Relaxed structures: TaVO5

In TaVO5, one V atom in 4 was replaced by Mo or Sn. All runs used one cell of 28 atoms, in which the atoms and the lattice relaxed.

Mo substituting for V in TaVO5 (Pnma), 1 in 4, spin-polarized, relaxed in r2SCAN (VASP):
28
Lattice="0 5.582 0 -0.0259 0 7.0279 12.0062 0 -0.0443" pbc="T T T"
O 5.991 2.792 0.034
O 5.991 5.581 0.034
O 8.397 1.395 0.187
V 1.862 4.186 0.153
O 1.505 0.002 1.109
O 1.505 2.789 1.109
Ta 6.599 1.395 1.181
O 11.106 1.395 1.185
O 5.01 1.395 2.274
O 7.444 0.001 2.409
Ta 0.853 1.395 2.353
O 7.444 2.79 2.409
V 7.837 4.186 3.308
O 0.001 0.016 3.446
O 2.445 1.395 3.415
O 0.001 2.775 3.446
O 9.542 4.186 3.63
V 4.152 1.395 3.779
Ta 11.346 4.186 4.424
O 4.561 0.006 4.651
O 4.561 2.785 4.651
O 6.938 4.186 4.778
O 10.458 2.82 5.799
O 0.833 4.186 5.764
O 10.458 5.553 5.799
Ta 5.303 4.186 5.934
Mo 10.085 1.395 6.755
O 3.515 4.186 6.767

Mo substituting for V in TaVO5 (Pnma), 1 in 4, spin-polarized, relaxed in PBEsol (VASP) (doubtful):
28
Lattice="0 5.5785 0 -0.0205 0 7.024 12.0097 0 -0.0351" pbc="T T T"
O 5.988 2.79 0.039
O 5.988 5.578 0.039
O 8.405 1.395 0.194
V 1.856 4.184 0.157
O 1.504 2.794 1.105
O 1.504 5.574 1.105
Ta 6.618 1.395 1.183
O 11.124 1.395 1.191
O 5.047 1.395 2.304
Ta 0.843 1.395 2.362
O 7.463 2.793 2.398
O 7.463 5.575 2.398
V 7.841 4.184 3.307
O 0.009 0.013 3.445
O 2.459 1.395 3.387
O 0.009 2.776 3.445
O 9.544 4.184 3.651
V 4.156 1.395 3.784
Ta 11.34 4.184 4.445
O 4.546 0.009 4.666
O 4.546 2.781 4.666
O 6.915 4.184 4.763
O 10.474 2.815 5.795
O 0.832 4.184 5.773
O 10.474 5.553 5.795
Ta 5.306 4.184 5.934
Mo 10.1 1.395 6.76
O 3.506 4.184 6.763

Sn substituting for V in TaVO5 (Pnma), 1 in 4, spin-polarized, relaxed in PBEsol (VASP):
28
Lattice="0 5.6003 0 -0.0379 0 7.068 12.0225 0 -0.0646" pbc="T T T"
O 5.929 2.808 0.024
O 5.929 5.592 0.024
O 8.298 1.4 0.247
V 1.876 4.2 0.188
Ta 6.646 1.4 1.129
O 1.568 2.812 1.136
O 1.568 5.588 1.136
O 11.196 1.4 1.329
O 5.006 1.4 2.271
Ta 0.766 1.4 2.419
O 7.35 2.818 2.438
O 7.35 5.582 2.438
V 7.82 4.2 3.313
O 2.512 1.4 3.393
O 0.122 2.821 3.528
O 9.545 4.2 3.462
O 0.122 5.579 3.528
V 4.177 1.4 3.754
Ta 11.252 4.2 4.529
O 4.595 0.002 4.638
O 4.595 2.798 4.638
O 6.984 4.2 4.831
O 10.45 2.879 5.652
O 10.45 5.521 5.652
O 0.816 4.2 5.893
Ta 5.285 4.2 5.922
O 3.488 4.2 6.726
Sn 10.106 1.4 6.805
